Computed properties of PtPd2Te3Se3 (P3m1)

The starting structure is that of PdTeSe (P3m1), with 1/3 of the Pd replaced by Pt in one ordered arrangement.

How was it computed?
r2SCAN: meta-GGA DFT (VASP), gave the structure
PBEsol: plane-wave DFT (VASP), relaxed for itself
PET-OMat-S: machine-learned potential, relaxed for itself

Computing times, on virtual CPUs of a shared Intel Xeon server
Method | k-points | One run
r2SCAN (VASP) | 10×10×2 | 3.6 min on 1 CPU
PBEsol (VASP) | 10×10×2 | 1.8 min on 1 CPU
PET-OMat-S | n/a | under 1 s on 1 CPU
One run is the wall time to compute the 9-atom cell from scratch, at fixed geometry with those k-points, plus any analysis of its bands, orbitals and charges, which differs between methods.

The density of states is a broadened average over interpolated bands, and can be 20% or more from the value at the Fermi level itself.

What does the calculation predict?
Formation energy (eV/atom): r2SCAN gives −0.361, PBEsol gives −0.371, PET-OMat-S gives −0.348
Volume per atom (Å³): r2SCAN gives 22.81, PBEsol gives 21.54, PET-OMat-S gives 23.01
Bulk modulus (GPa): PBEsol gives 74, PET-OMat-S gives 54
Density of states at E_F (states/eV per atom): r2SCAN gives 0.42, PBEsol gives 0.45
Highest phonon at Γ (cm⁻¹): PBEsol gives 204, PET-OMat-S gives 202

It has no band gap in r2SCAN.

What is known of its stability?
At 0 K, PBEsol finds no imaginary vibration at the zone centre.

Where are the atoms?
{"space_group": "P3m1 (No. 156)", "abc_angstrom": [3.922, 3.922, 15.407], "angles": [90, 90, 120], "sites": [["Se", "1c", 0.6667, 0.3333, 0.0834], ["Se", "1c", 0.6667, 0.3333, 0.4153], ["Se", "1c", 0.6667, 0.3333, 0.7556], ["Pd", "1b", 0.3333, 0.6667, 0.0023], ["Pd", "1b", 0.3333, 0.6667, 0.6733], ["Te", "1a", 0, 0, 0.2434], ["Te", "1a", 0, 0, 0.5826], ["Te", "1a", 0, 0, 0.9109], ["Pt", "1b", 0.3333, 0.6667, 0.3332]]}